Relaxed structures: AuCuF6

Films of AuCuF6 were cut with (10-10) or (11-20) faces. Each has the bulk's composition, and bare surfaces. The in-plane lattice was held at the bulk's, and all atoms relaxed.

The (11-20) surface of AuCuF6 (R-3), 10.6 Å film, relaxed in r2SCAN (VASP):
32
Lattice="7.6174 -0.0529 0 -0.3054 5.4981 0 0 0 23.1434" pbc="T T F"
F 7.053 1.458 6.521
F 3.808 4.422 6.658
F 1.687 2.96 7.054
Au 7.383 2.98 7.598
Cu 3.545 3.026 7.651
F 5.456 2.999 8.101
F 3.335 1.523 8.577
F 0.166 4.691 8.615
F 2.978 3.995 9.396
F 0.209 1.605 9.503
F 5.568 0.038 9.626
Cu 7.569 -0.014 10.267
Au 3.752 0.133 10.33
F 1.928 0.144 11.011
F 7.019 3.915 11.067
F 4.262 1.821 11.236
F 7.011 0.848 11.908
F 1.728 2.579 12.133
F 3.949 4.253 12.076
Au -0.096 2.59 12.813
Cu 3.705 2.684 12.877
F 5.705 2.632 13.517
F 3.447 1.118 13.64
F 0.373 4.226 13.748
F 3.185 3.53 14.529
F 0.321 1.2 14.566
F 5.512 5.169 15.042
Cu -0.194 5.195 15.492
Au 3.585 5.188 15.545
F 1.664 5.261 16.089
F 7.16 3.745 16.485
F 4.22 1.211 16.622

The (11-20) surface of AuCuF6 (R-3), 10.6 Å film, relaxed in PBEsol (VASP):
32
Lattice="7.6413 -0.0004 0 -0.2686 5.4909 0 0 0 23.1434" pbc="T T F"
F 7.088 1.477 6.304
F 3.831 4.187 6.408
F 1.733 2.776 6.997
Au 7.45 2.889 7.512
Cu 3.603 2.898 7.56
F 5.522 2.953 7.997
F 3.424 1.404 8.582
F 0.238 4.449 8.642
F 3.115 4.01 9.218
F 0.158 1.488 9.307
F 5.405 5.456 9.706
Au 3.792 0.113 10.268
Cu 7.35 5.465 10.25
F 1.908 0.175 10.837
F 7.158 3.921 11.215
F 4.237 1.756 11.282
F 7.091 0.989 11.861
F 3.901 4.315 11.928
F 1.779 2.571 12.306
Au -0.105 2.632 12.875
Cu 3.709 2.77 12.893
F 5.654 2.78 13.437
F 3.529 1.257 13.836
F 0.303 4.226 13.925
F 3.179 3.787 14.501
F 0.263 1.341 14.562
F 5.537 5.282 15.146
Cu -0.185 5.338 15.583
Au 3.609 5.346 15.631
F 1.685 5.46 16.147
F 7.229 4.049 16.735
F 4.24 1.268 16.84
